Ba2CrTaSO5 (I4mm)

Ba2CrTaSO5 was built from Ba2CrNbO6 (Fm-3m) by replacing 16.7% of the O by S in an ordered pattern, then replacing Nb by Ta.

How was it computed?
We optimised the atoms and lattice with plane-wave r2SCAN in our DFT code, keeping the symmetry. For comparison we relaxed it with the hybrid HSE06 (our DFT code) and PBEsol (our DFT code).

Computing times, on virtual CPUs of a shared AMD EPYC server
Method | k-points | One run
r2SCAN (our DFT code) | 7×7×7 | 1.9 min on 1 CPU
PBEsol (our DFT code) | 7×7×7 | 1.8 min on 1 CPU
LAK (VASP) | 7×7×7 | not given
OFR2 (VASP) | 7×7×7 | not given
HSE06 (our DFT code) | 3×3×3 | 90 s on 1 CPU
PBEsol+DMFT (w2dynamics) | 8×8×8 | not given
One run is the wall time to compute the 10-atom cell from scratch, at fixed geometry with those k-points, plus any analysis of its bands, orbitals and charges, which differs between methods. Semilocal runs correct the energies, forces and stresses of HSE06 (our DFT code) for a coarse k-mesh, and a single run's time leaves them out. DMFT's k-points and times are for primitive cells, which can have fewer atoms, and one run covers its bands and all the iterations of its loop.

The formation energy's elemental references include the S8 molecule. The HSE06 k-mesh is coarse, which can put its gap about 0.05 eV off. Bulk Ba2CrTaSO5 was computed with parallel spins. At its relaxed geometry under PBEsol, the lower of two antiparallel starts ends about 40 meV per magnetic atom lower, so the moment, gap and stability given are not the ground state's.

Where are the atoms?
The crystal is tetragonal (I4mm). Its primitive cell in fractional coordinates:
a, b, c = 5.756, 6.034, 6.034 Å; α, β, γ = 56.98°, 61.51°, 61.51°
S 0.7638 0.2362 0.2362
O 0.2591 0.7409 0.7409
O 0.261 0.739 0.2505
O 0.7495 0.2505 0.739
O 0.261 0.2505 0.739
O 0.7495 0.739 0.2505
Cr 0.0153 0.9847 0.9847
Ta 0.4781 0.5219 0.5219
Ba 0.2313 0.2687 0.2687
Ba 0.7313 0.7687 0.7687

What does the calculation predict?
Property | r2SCAN | HSE06 | PBEsol
Band gap (eV) | 1.66 | 2.49 | 0.89
Formation energy (eV/atom) | −2.730 | −2.572 | −2.492
Spin moment per atom (μB) | 0.30 | 0.30 | 0.30
Volume per atom (Å³) | 14.76 | 14.72 | 14.36
Bulk modulus (GPa) | n/a | n/a | 125
Shear modulus (GPa) | n/a | n/a | 74

In r2SCAN the conduction edge is mainly Cr d. Dynamical mean-field theory (PBEsol+DMFT in w2dynamics; U = 5.7 eV and J = 0.7 eV on Cr d; a static U of 8 eV on O p and 3 eV on S p) describes the paramagnet at 600 K. Such results depend on U and J, and a gap is typically 0.6 eV off. The paramagnet is an insulator, whose states are 52% Cr d just below the gap and 64% just above. It has a gap of about 1.9 eV and unscreened d moments of up to 3.0 μB.

What is known of its stability?
At 0 K, r2SCAN finds no imaginary vibration at the zone centre.